Magnetic moments of SrGd2Al2O7 (I4/mmm)

The starting structure is Materials Project mp-545404.

VASP relaxed the atoms and the lattice in PBE+U, with PBE PAW potentials (O, Al, Sr_sv, Gd), a 520 eV cutoff, Gaussian smearing of 0.05 eV, U = 6 eV on Gd f and 6×6×6 k-points along the computed cell's own vectors. The spins are collinear and spin–orbit coupling is left out, so no moment has an orbital part. An atom's moment is the part within a sphere round it, so the atoms' moments needn't add up to the cell's. In a test, a search of spin orders like the one below ended with antiparallel spins for three in four known antiferromagnets, and with parallel ones for seven in eight ferromagnets.

Computing times, on virtual CPUs of a shared Intel Xeon server
Method | k-points | Work | Runs | Total CPU time
PBE+U (VASP) | 6×6×6 | 1 cell of 12 atoms, relaxed | 6 | 5.8 h
A total includes any relaxation, mostly from another method's geometry, and further runs for band edges, spin states, other properties or references, whose cells and meshes can differ.

The PBE+U formation energy is against the pure elements, each relaxed by the same method. It includes the fitted corrections of Wang et al. (2021) that the Materials Project uses: −0.687 eV for each O. In a test on known compounds, such values lay typically 0.05 eV per atom from measured enthalpies, and over 0.18 in one case of ten. It doesn't show whether the crystal is stable against other compounds.

The crystal is tetragonal (I4/mmm). Its 12-atom cell in POSCAR format:
SrGd2Al2O7
1.0
0 -3.7431 0
-3.7431 0 0
1.8716 -1.8716 -9.9531
O Al Sr Gd
7 2 1 2
Direct
0.3957 0.1043 0.2087
0.8957 0.6043 0.2087
0.6043 0.8957 0.7913
0.1043 0.3957 0.7913
0.7962 0.2038 0.4075
0.2038 0.7962 0.5925
0 0 0
0.0949 0.9051 0.8103
0.9051 0.0949 0.1897
0.5 0.5 0
0.6816 0.3184 0.6368
0.3184 0.6816 0.3632

Spin moments in μB, in the same order of atoms:
PBE+U: −0.01 −0.01 −0.01 −0.01 −0.03 −0.03 0.00 0.00 0.00 0.00 6.84 6.84

Property | Method and value
Net spin moment of the 12-atom cell | PBE+U gives 14.00 μB
Formation energy | PBE+U gives −3.606 eV/atom
Volume | PBE+U gives 11.62 Å³ per atom

In PBE+U the state given has parallel spins, and a gap at the computed k-points. Its spins started with sizes of 7 μB on Gd. The crystal was first relaxed from a start with parallel spins, and two other patterns of signs were then tried at that geometry. The first state is the one given. The nearest other had antiparallel spins that cancel, and lay within 1 meV per atom of Gd of it, above or below. So small a difference leaves the true order open. The relaxation kept the symmetry of the atoms and their starting spins. Any distortions of under 0.02 Å were then averaged out.